Computed properties of GeTi4S7Se3 (P3m1)

GeTi4S7Se3 was modelled from ZrSn4S7Se3 (P3m1; itself made from SnS2 by substitution) by replacing Zr by Ge, then replacing Sn by Ti.

We optimised the atoms and lattice with plane-wave r2SCAN+rVV10 in VASP, keeping the symmetry. We then ran SOGGA (VASP) on the result. For comparison we relaxed it with rev-vdW-DF2 (VASP).

Computing times, on virtual CPUs of a shared Intel Xeon server
Method | k-points | One run
r2SCAN+rVV10 (VASP) | 11×11×1 | 5.5 min on 16 CPUs
rev-vdW-DF2 (VASP) | 11×11×1 | 5.4 min on 8 CPUs
SOGGA (VASP) | 11×11×1 | 11 min on 1 CPU
r2SCAN (VASP) | 11×11×1 | 24 min on 2 CPUs
One run is the wall time to compute the 15-atom cell from scratch, at fixed geometry with those k-points, plus any analysis of its bands, orbitals and charges, which differs between methods.

The formation energy's elemental references include the S8 molecule. SOGGA is a GGA for solids, which keeps the gradient expansion to second order. The density of states is a broadened average over interpolated bands, and can be 20% or more from the value at the Fermi level itself.

Formation energy (eV/atom): r2SCAN+rVV10 gives −1.261, rev-vdW-DF2 gives −1.154
Volume per atom (Å³): r2SCAN+rVV10 gives 20.30, rev-vdW-DF2 gives 19.92
Density of states within 0.4 eV of E_F (states/eV per atom): r2SCAN+rVV10 gives 0.21, rev-vdW-DF2 gives 0.28, SOGGA gives 0.28

It has no band gap in r2SCAN+rVV10, and the states at the Fermi level are mainly Ti d.

data_GeTi4S7Se3
_symmetry_space_group_name_H-M 'P3m1'
_symmetry_Int_Tables_number 156
_cell_length_a 3.458
_cell_length_b 3.458
_cell_length_c 29.408
_cell_angle_alpha 90
_cell_angle_beta 90
_cell_angle_gamma 120
loop_
_atom_site_label
_atom_site_fract_x
_atom_site_fract_y
_atom_site_fract_z
S1 0.3333 0.6667 0.0436
S2 0.6667 0.3333 0.1431
S3 0.3333 0.6667 0.4505
S4 0.3333 0.6667 0.6558
S5 0.6667 0.3333 0.7554
S6 0.3333 0.6667 0.8499
S7 0.6667 0.3333 0.9491
Se1 0.3333 0.6667 0.2433
Se2 0.6667 0.3333 0.3521
Se3 0.6667 0.3333 0.5557
Ge1 0 0 0.4037
Ti1 0 0 0.9963
Ti2 0 0 0.1887
Ti3 0 0 0.6102
Ti4 0 0 0.8027